Relaxed structures: Rh2AgSn4

In Rh2AgSn4, one Rh atom in 8 was replaced by Fe, Ru or Pt. All runs used one cell of 28 atoms, in which the atoms and the lattice relaxed.

Fe substituting for Rh in Rh2AgSn4 (R-3m), 1 in 8, spin-polarized, relaxed in r2SCAN:
{"group": "R3m", "cell": {"a": 8.573, "c": 27.98}, "sites": [["Ag", "3a", 0, 0, 0.9982], ["Ag", "9b", 0.0006, 0.5003, 0], ["Fe", "3a", 0, 0, 0.9026], ["Rh", "3a", 0, 0, 0.0989], ["Rh", "9b", 0.0005, 0.5003, 0.9007], ["Rh", "9b", 0.1669, 0.3339, 0.4323], ["Sn", "3a", 0, 0, 0.1982], ["Sn", "3a", 0, 0, 0.3909], ["Sn", "3a", 0, 0, 0.609], ["Sn", "3a", 0, 0, 0.8019], ["Sn", "9b", 0.1671, 0.3342, 0.1347], ["Sn", "9b", 0.1673, 0.3345, 0.724], ["Sn", "9b", 0.1674, 0.3348, 0.9428], ["Sn", "9b", 0.1677, 0.3354, 0.5323]]}

Fe substituting for Rh in Rh2AgSn4 (R-3m), 1 in 8, spin-polarized, relaxed in PBEsol:
{"group": "R3m", "cell": {"a": 8.477, "c": 27.853}, "sites": [["Ag", "3a", 0, 0, 0.0015], ["Ag", "9b", 0.1677, 0.3353, 0.3335], ["Fe", "3a", 0, 0, 0.0978], ["Rh", "3a", 0, 0, 0.9017], ["Rh", "9b", 0.0003, 0.5002, 0.0987], ["Rh", "9b", 0.0005, 0.5002, 0.9015], ["Sn", "3a", 0, 0, 0.1973], ["Sn", "3a", 0, 0, 0.389], ["Sn", "3a", 0, 0, 0.611], ["Sn", "3a", 0, 0, 0.8015], ["Sn", "9b", 0.0005, 0.5002, 0.6112], ["Sn", "9b", 0.0012, 0.5006, 0.1981], ["Sn", "9b", 0.0067, 0.5033, 0.8006], ["Sn", "9b", 0.1691, 0.3382, 0.7232]]}

Ru substituting for Rh in Rh2AgSn4 (R-3m), 1 in 8, relaxed in r2SCAN:
{"group": "R3m", "cell": {"a": 8.541, "c": 28.189}, "sites": [["Ag", "3a", 0, 0, 0.0005], ["Ag", "9b", 0.0002, 0.5001, 0.9998], ["Rh", "3a", 0, 0, 0.0989], ["Rh", "9b", 0.0008, 0.5004, 0.0987], ["Rh", "9b", 0.167, 0.3339, 0.2346], ["Ru", "3a", 0, 0, 0.9012], ["Sn", "3a", 0, 0, 0.1985], ["Sn", "3a", 0, 0, 0.39], ["Sn", "3a", 0, 0, 0.6098], ["Sn", "3a", 0, 0, 0.8022], ["Sn", "9b", 0.0003, 0.5002, 0.8019], ["Sn", "9b", 0.001, 0.5005, 0.3905], ["Sn", "9b", 0.0017, 0.5009, 0.6094], ["Sn", "9b", 0.1669, 0.3338, 0.5314]]}

Ru substituting for Rh in Rh2AgSn4 (R-3m), 1 in 8, relaxed in PBEsol:
{"group": "R3m", "cell": {"a": 8.479, "c": 28.017}, "sites": [["Ag", "3a", 0, 0, 0.9996], ["Ag", "9b", 0.1667, 0.3335, 0.3335], ["Rh", "3a", 0, 0, 0.9015], ["Rh", "9b", 0.0006, 0.5003, 0.0983], ["Rh", "9b", 0.167, 0.3341, 0.2351], ["Ru", "3a", 0, 0, 0.0984], ["Sn", "3a", 0, 0, 0.198], ["Sn", "3a", 0, 0, 0.3887], ["Sn", "3a", 0, 0, 0.6114], ["Sn", "3a", 0, 0, 0.8014], ["Sn", "9b", 0.0004, 0.5002, 0.8018], ["Sn", "9b", 0.1668, 0.3336, 0.5316], ["Sn", "9b", 0.1671, 0.3342, 0.9444], ["Sn", "9b", 0.1674, 0.3349, 0.7224]]}

Pt substituting for Rh in Rh2AgSn4 (R-3m), 1 in 8, relaxed in r2SCAN:
{"group": "R3m", "cell": {"a": 8.588, "c": 28.041}, "sites": [["Ag", "3a", 0, 0, 0.9999], ["Ag", "9b", 0.0016, 0.5008, 0.9997], ["Pt", "3a", 0, 0, 0.0986], ["Rh", "3a", 0, 0, 0.9013], ["Rh", "9b", 0.0001, 0.5, 0.9008], ["Rh", "9b", 0.1669, 0.3339, 0.4323], ["Sn", "3a", 0, 0, 0.2002], ["Sn", "3a", 0, 0, 0.3907], ["Sn", "3a", 0, 0, 0.609], ["Sn", "3a", 0, 0, 0.8018], ["Sn", "9b", 0.0006, 0.5003, 0.6094], ["Sn", "9b", 0.0059, 0.5029, 0.39], ["Sn", "9b", 0.1671, 0.3341, 0.5323], ["Sn", "9b", 0.1688, 0.3375, 0.1351]]}

Pt substituting for Rh in Rh2AgSn4 (R-3m), 1 in 8, relaxed in PBEsol:
{"group": "R3m", "cell": {"a": 8.526, "c": 27.888}, "sites": [["Ag", "3a", 0, 0, 0], ["Ag", "9b", 0.1675, 0.335, 0.3337], ["Pt", "3a", 0, 0, 0.9019], ["Rh", "3a", 0, 0, 0.0982], ["Rh", "9b", 0, 0.5, 0.0987], ["Rh", "9b", 0.0007, 0.5004, 0.9016], ["Sn", "3a", 0, 0, 0.1983], ["Sn", "3a", 0, 0, 0.3893], ["Sn", "3a", 0, 0, 0.6108], ["Sn", "3a", 0, 0, 0.7998], ["Sn", "9b", 0.0009, 0.5004, 0.801], ["Sn", "9b", 0.0043, 0.5022, 0.1983], ["Sn", "9b", 0.167, 0.3339, 0.7224], ["Sn", "9b", 0.1696, 0.3393, 0.9449]]}
